Crystal record: Ca2LaInSe4 (P2/m)

The starting structure is a calculated one from the Alexandria database (agm004859484).

How was it computed?
We optimised the atoms and lattice with plane-wave r2SCAN in VASP, keeping the symmetry. For comparison we relaxed it with the hybrid HSE06 (VASP) and PBEsol (VASP).

Computing times, on virtual CPUs of a shared Intel Xeon server
Method | k-points | One run
r2SCAN (VASP) | 4×6×4 | not given
r2SCAN (GPAW) | 4×6×4 | 13 min on 8 CPUs
PBEsol (VASP) | 4×6×4 | not given
SCAN (VASP) | 4×6×4 | not given
MS1 (VASP) | 4×6×4 | not given
r2SCAN0 (VASP) | 2×4×2 | not given
HSE06 (VASP) | 2×4×2 | not given
One run is the wall time to compute the 8-atom cell from scratch, at fixed geometry with those k-points, plus any analysis of its bands, orbitals and charges, which differs between methods. Semilocal runs correct the energies, forces and stresses of r2SCAN0 (VASP) and HSE06 (VASP) for a coarse k-mesh, and a single run's time leaves them out.

The HSE06 k-mesh is coarse, which can put its gap about 0.1 eV off.

What does the calculation predict?
Band gap (eV): r2SCAN gives 0.10, HSE06 gives 0.41, PBEsol gives 0.00
Formation energy (eV/atom): r2SCAN gives −1.874, HSE06 gives −1.800, PBEsol gives −1.618
Volume per atom (Å³): r2SCAN gives 28.64, HSE06 gives 28.64, PBEsol gives 27.40
Bulk modulus (GPa): r2SCAN gives 46, PBEsol gives 46
Harmonic-mean electron mass (m_e): HSE06 gives 0.475
Harmonic-mean hole mass (m_e): HSE06 gives 0.48

r2SCAN0 typically makes a semiconductor's gap 0.7 eV too wide. The hybrid r2SCAN0 in the program VASP disagrees on the band gap, giving 1.17 eV.

What is known of its stability?
At 0 K, PBEsol finds no imaginary vibration at the zone centre.

Where are the atoms?
The crystal is monoclinic (P2/m). Its primitive cell in fractional coordinates:
a, b, c = 7.383, 4.319, 7.58 Å; α, β, γ = 90°, 108.6°, 90°
Ca 0 0 0
Ca 0 0.5 0.5
Se 0.2429 0 0.7575
Se 0.7571 0 0.2425
Se 0.2344 0.5 0.2289
Se 0.7656 0.5 0.7711
In 0.5 0 0.5
La 0.5 0.5 0

Ca has 6 Se at 2.95 to 3.08 Å; La has 6 Se at 3.00 to 3.07 Å; In has 6 Se at 3.13 to 3.19 Å.